Relaxed structures: K2TeBr4I2

One point defect at a time was put into K2TeBr4I2: K vacancy; I-on-Te antisite; I vacancy. The perfect cell has 36 atoms. Its lattice was held, and the atoms relaxed.

K2TeBr4I2 (C2/m), relaxed in r2SCAN+rVV10:
{"group": "C2/m", "cell": {"a": 13.453, "b": 7.577, "c": 7.765, "beta": 124.81}, "sites": [["Br", "8j", 0.0436, 0.2509, 0.8002], ["I", "4i", 0.2408, 0.5, 0.6566], ["K", "4i", 0.2467, 0, 0.7855], ["Te", "2a", 0, 0, 0]]}

A neutral K vacancy in K2TeBr4I2 (C2/m), 36-atom cell, relaxed in r2SCAN:
35
Lattice="4.4807 7.7083 -6.5615 4.4807 -7.7083 -6.5615 -13.567 0 0.0343" pbc="T T T"
Te -4.521 0 -13.012
K 4.709 0 -11.653
I -2.664 0 -10.812
I 2.416 0 -8.778
I -4.248 -3.929 -8.741
I -4.248 3.929 -8.741
K 2.087 -3.895 -7.952
K 2.087 3.895 -7.952
Br -0.787 -2.025 -7.868
Br -0.787 2.025 -7.868
Br -0.814 -5.811 -7.802
Br -7.835 -1.941 -7.8
Br -7.835 1.941 -7.8
Br -0.814 5.811 -7.802
Br -7.526 -5.808 -7.725
Br -7.526 5.808 -7.725
Te -2.303 -3.858 -6.568
Te 4.379 0 -6.573
Te -2.303 3.858 -6.568
Br 3.068 -5.787 -5.293
Br -3.79 -5.74 -5.263
Br -3.677 -1.943 -5.304
Br 2.869 -1.884 -5.277
Br -3.677 1.943 -5.304
Br 2.869 1.884 -5.277
Br -3.79 5.74 -5.263
Br 3.068 5.787 -5.293
K -6.586 -3.741 -5.16
K -0.035 0 -5.246
K -6.586 3.741 -5.16
I -0.317 -3.895 -4.363
I -7.194 0 -4.378
I -0.317 3.895 -4.363
I -1.895 0 -2.172
K -9.155 0 -1.347

A neutral K vacancy in K2TeBr4I2 (C2/m), 36-atom cell, relaxed in PBEsol:
35
Lattice="4.4215 7.5899 -6.4797 4.4215 -7.5899 -6.4797 -13.294 0 0.0979" pbc="T T T"
Te -4.339 0 -12.786
K 4.693 0 -11.455
I -2.455 0 -10.618
I 2.327 0 -8.685
I -4.175 -3.87 -8.599
I -4.175 3.87 -8.599
K 2.122 -3.84 -7.858
K 2.122 3.84 -7.858
Br -0.707 -1.988 -7.772
Br -0.707 1.988 -7.772
Br -0.755 -5.747 -7.697
Br -7.71 -1.955 -7.662
Br -7.71 1.955 -7.662
Br -0.755 5.747 -7.697
Br -7.309 -5.701 -7.595
Br -7.309 5.701 -7.595
Te -2.216 -3.804 -6.461
Te 4.267 0 -6.482
Te -2.216 3.804 -6.461
Br 3.063 -5.672 -5.195
Br -3.555 -1.882 -5.174
Br 2.775 -1.863 -5.183
K -0.098 0 -5.152
Br -3.555 1.882 -5.174
Br 2.775 1.863 -5.183
Br 3.063 5.672 -5.195
Br -3.696 -5.665 -5.146
Br -3.696 5.665 -5.146
K -6.433 -3.677 -5.027
K -6.433 3.677 -5.027
I -0.229 -3.858 -4.287
I -7.002 0 -4.277
I -0.229 3.858 -4.287
I -1.895 0 -2.109
K -8.934 0 -1.301

A neutral K vacancy in K2TeBr4I2 (C2/m), 36-atom cell, relaxed in r2SCAN+rVV10:
35
Lattice="4.4298 7.577 -6.3773 4.4298 -7.577 -6.3773 -13.4528 0 0.0061" pbc="T T T"
Te -4.578 0 -12.67
K 4.581 0 -11.376
I -2.724 0 -10.476
I -4.291 -3.846 -8.531
I 2.419 0 -8.532
I -4.291 3.846 -8.531
K 2.003 -3.808 -7.764
K 2.003 3.808 -7.764
Br -0.839 -5.704 -7.672
Br -7.639 -1.902 -7.655
Br -0.822 -1.932 -7.706
Br -7.639 1.902 -7.655
Br -0.822 1.932 -7.706
Br -0.839 5.704 -7.672
Br -7.536 -5.68 -7.573
Br -7.536 5.68 -7.573
Te -2.317 -3.77 -6.397
Te -9.002 0 -6.386
Te -2.317 3.77 -6.397
Br -3.761 -5.675 -5.082
Br 2.948 -5.671 -5.114
Br -3.691 -1.885 -5.112
Br 2.949 -1.892 -5.083
K 0.111 0 -5.077
Br -3.691 1.885 -5.112
Br 2.949 1.892 -5.083
Br -3.761 5.675 -5.082
Br 2.948 5.671 -5.114
K -6.536 -3.714 -4.988
K -6.536 3.714 -4.988
I -0.293 -3.797 -4.236
I -7.042 0 -4.221
I -0.293 3.797 -4.236
I -1.94 0 -2.169
K -9.153 0 -1.357

A neutral I-on-Te antisite in K2TeBr4I2 (C2/m), 36-atom cell, spin-polarized, relaxed in r2SCAN:
{"group": "C2/m", "cell": {"a": 15.891, "b": 15.417, "c": 13.567, "beta": 124.47}, "sites": [["Br", "8j", 0.0917, 0.1225, 0.95], ["Br", "8j", 0.0928, 0.3753, 0.9499], ["Br", "8j", 0.0941, 0.3707, 0.4504], ["Br", "8j", 0.0983, 0.1241, 0.4575], ["I", "2a", 0, 0, 0], ["I", "4i", 0.1711, 0.5, 0.255], ["I", "4i", 0.1921, 0, 0.2872], ["I", "8j", 0.1687, 0.2447, 0.7574], ["K", "4i", 0.1028, 0, 0.7423], ["K", "4i", 0.1043, 0.5, 0.7483], ["K", "8j", 0.1148, 0.2459, 0.2591], ["Te", "2b", 0, 0.5, 0], ["Te", "4h", 0, 0.2475, 0.5]]}

A neutral I-on-Te antisite in K2TeBr4I2 (C2/m), 36-atom cell, spin-polarized, relaxed in PBEsol:
{"group": "C2/m", "cell": {"a": 15.689, "b": 15.18, "c": 13.294, "beta": 124.73}, "sites": [["Br", "8j", 0.0925, 0.1239, 0.949], ["Br", "8j", 0.0943, 0.374, 0.9504], ["Br", "8j", 0.0966, 0.3721, 0.4528], ["Br", "8j", 0.1008, 0.123, 0.4589], ["I", "2a", 0, 0, 0], ["I", "4i", 0.1719, 0.5, 0.2598], ["I", "4i", 0.191, 0, 0.2909], ["I", "8j", 0.1687, 0.2442, 0.7627], ["K", "4i", 0.104, 0, 0.742], ["K", "4i", 0.1063, 0.5, 0.7476], ["K", "8j", 0.1171, 0.2466, 0.2595], ["Te", "2b", 0, 0.5, 0], ["Te", "4h", 0, 0.2473, 0.5]]}

A neutral I-on-Te antisite in K2TeBr4I2 (C2/m), 36-atom cell, spin-polarized, relaxed in r2SCAN+rVV10:
{"group": "C2/m", "cell": {"a": 15.53, "b": 15.154, "c": 13.453, "beta": 124.81}, "sites": [["Br", "8j", 0.0967, 0.3733, 0.4511], ["Br", "8j", 0.0969, 0.1241, 0.9541], ["Br", "8j", 0.0972, 0.3738, 0.953], ["Br", "8j", 0.1025, 0.1238, 0.4605], ["I", "2a", 0, 0, 0], ["I", "4i", 0.1725, 0.5, 0.2585], ["I", "4i", 0.1896, 0, 0.2887], ["I", "8j", 0.1704, 0.2458, 0.761], ["K", "4i", 0.1022, 0, 0.7447], ["K", "4i", 0.1083, 0.5, 0.7526], ["K", "8j", 0.1141, 0.2466, 0.2596], ["Te", "2b", 0, 0.5, 0], ["Te", "4h", 0, 0.2487, 0.5]]}

A neutral I vacancy in K2TeBr4I2 (C2/m), 36-atom cell, spin-polarized, relaxed in r2SCAN:
35
Lattice="4.4807 7.7083 -6.5615 4.4807 -7.7083 -6.5615 -13.567 0 0.0343" pbc="T T T"
Te -4.437 0 -12.898
K 4.775 0 -11.708
I 2.492 0 -8.875
I -4.221 -3.776 -8.82
I -4.221 3.776 -8.82
K -4.872 0 -8.035
K 2.044 -4.042 -7.91
Br -7.672 -1.909 -7.871
Br -7.672 1.909 -7.871
K 2.044 4.042 -7.91
Br -0.892 -5.815 -7.777
Br -0.787 -1.999 -7.837
Br -0.787 1.999 -7.837
Br -0.892 5.815 -7.777
Br -7.442 -5.803 -7.583
Br -7.442 5.803 -7.583
Te 4.38 0 -6.65
Te -2.323 -3.84 -6.559
Te -2.323 3.84 -6.559
Br -3.753 -1.853 -5.363
Br 2.916 -1.903 -5.382
Br -3.753 1.853 -5.363
Br 2.916 1.903 -5.382
Br -3.9 -5.695 -5.275
Br -3.9 5.695 -5.275
Br 3.096 -5.8 -5.164
K -6.61 -3.605 -5.165
K 0.005 0 -5.151
K -6.61 3.605 -5.165
Br 3.096 5.8 -5.164
I -7.194 0 -4.378
I -0.39 -3.843 -4.322
I -0.39 3.843 -4.322
I -1.991 0 -2.199
K -9.098 0 -1.361

A neutral I vacancy in K2TeBr4I2 (C2/m), 36-atom cell, spin-polarized, relaxed in PBEsol:
35
Lattice="4.4215 7.5899 -6.4797 4.4215 -7.5899 -6.4797 -13.294 0 0.0979" pbc="T T T"
Te -4.284 0 -12.704
K 4.727 0 -11.518
I 2.425 0 -8.761
I -4.156 -3.726 -8.662
I -4.156 3.726 -8.662
K -4.73 0 -7.885
K 2.054 -3.967 -7.824
K 2.054 3.967 -7.824
Br -0.828 -5.746 -7.676
Br -0.732 -1.953 -7.737
Br -7.483 -1.9 -7.726
Br -7.483 1.9 -7.726
Br -0.732 1.953 -7.737
Br -0.828 5.746 -7.676
Br -7.247 -5.694 -7.474
Br -7.247 5.694 -7.474
Te 4.316 0 -6.559
Te -2.242 -3.786 -6.444
Te -2.242 3.786 -6.444
Br 2.87 -1.892 -5.284
Br 2.87 1.892 -5.284
Br -3.648 -1.807 -5.23
Br -3.648 1.807 -5.23
Br 3.077 -5.692 -5.083
Br -3.783 -5.632 -5.141
K -0.002 0 -5.052
Br -3.783 5.632 -5.141
Br 3.077 5.692 -5.083
K -6.462 -3.565 -5.025
K -6.462 3.565 -5.025
I -6.977 0 -4.268
I -0.299 -3.786 -4.243
I -0.299 3.786 -4.243
I -2.018 0 -2.164
K -8.886 0 -1.311

A neutral I vacancy in K2TeBr4I2 (C2/m), 36-atom cell, spin-polarized, relaxed in r2SCAN+rVV10:
35
Lattice="4.4298 7.577 -6.3773 4.4298 -7.577 -6.3773 -13.4528 0 0.0061" pbc="T T T"
Te -4.419 0 -12.538
K 4.702 0 -11.404
I -4.256 -3.739 -8.599
I 2.435 0 -8.636
I -4.256 3.739 -8.599
K -4.8 0 -7.921
K 1.986 -3.926 -7.704
Br -7.6 -1.895 -7.706
Br -0.844 -1.924 -7.702
Br -7.6 1.895 -7.706
Br -0.844 1.924 -7.702
K 1.986 3.926 -7.704
Br -0.89 -5.721 -7.646
Br -0.89 5.721 -7.646
Br -7.412 -5.678 -7.447
Br -7.412 5.678 -7.447
Te -2.324 -3.779 -6.39
Te 4.358 0 -6.443
Te -2.324 3.779 -6.39
Br 2.901 -1.892 -5.153
Br -3.737 -1.807 -5.175
Br -3.737 1.807 -5.175
Br 2.901 1.892 -5.153
Br -3.872 -5.639 -5.088
Br -3.872 5.639 -5.088
Br 3.041 -5.682 -4.974
K -6.54 -3.565 -5.01
K 0.035 0 -5.008
K -6.54 3.565 -5.01
Br 3.041 5.682 -4.974
I -0.35 -3.778 -4.199
I -7.086 0 -4.248
I -0.35 3.778 -4.199
I -1.996 0 -2.133
K -9.068 0 -1.371
